Crystal record: RuMnS4 (Cmmm)

This crystal was modelled from RuMnO4 (Cmmm; itself made from RuO2 by substitution) by replacing O by S.

The geometry is from PBE (VASP, 520 eV cutoff) under symmetry constraints. Single-point runs followed with r2SCAN (VASP).

Computing times, on virtual CPUs of a shared server
Method | k-points | One run
PBE (VASP) | 7×7×11 | 4.5 min on 2 CPUs
r2SCAN (VASP) | 7×7×11 | 5.7 min on 6 CPUs
One run is the wall time to compute the 6-atom cell from scratch, at fixed geometry with those k-points, plus any analysis of its bands, orbitals and charges, which differs between methods.

A machine-learned potential finds that this structure, once disturbed, distorts and gains at least 206 meV per atom. The density of states is a broadened average over interpolated bands, and can be 20% or more from the value at the Fermi level itself. The formation energy's elemental references include antiferromagnetic fcc Mn and the S8 molecule. Bulk RuMnS4 was computed with parallel spins. At its relaxed geometry under PBE, one antiparallel start ends about 45 meV per magnetic atom lower, so the moment, gap and stability given are not the ground state's.

The crystal is orthorhombic (Cmmm). Its primitive cell in fractional coordinates:
a, b, c = 5.378, 5.378, 3.562 Å; α, β, γ = 90°, 90°, 90°
S 0.8082 0.8082 0.5
S 0.1918 0.1918 0.5
S 0.302 0.698 0
S 0.698 0.302 0
Mn 0 0 0
Ru 0.5 0.5 0.5

Method | Formation energy (eV/atom) | Spin moment per atom (μB) | Volume per atom (Å³) | Density of states at E_F (states/eV per atom)
PBE | −0.296 | 0.36 | 17.17 | 0.80
r2SCAN | n/a | 0.43 | n/a | 0.55

It has no band gap in PBE, and the states at the Fermi level are mainly S p, Mn d and Ru d. Local-orbital LDA in the program SIESTA disagrees on the spin moment per atom, giving 0.20 μB.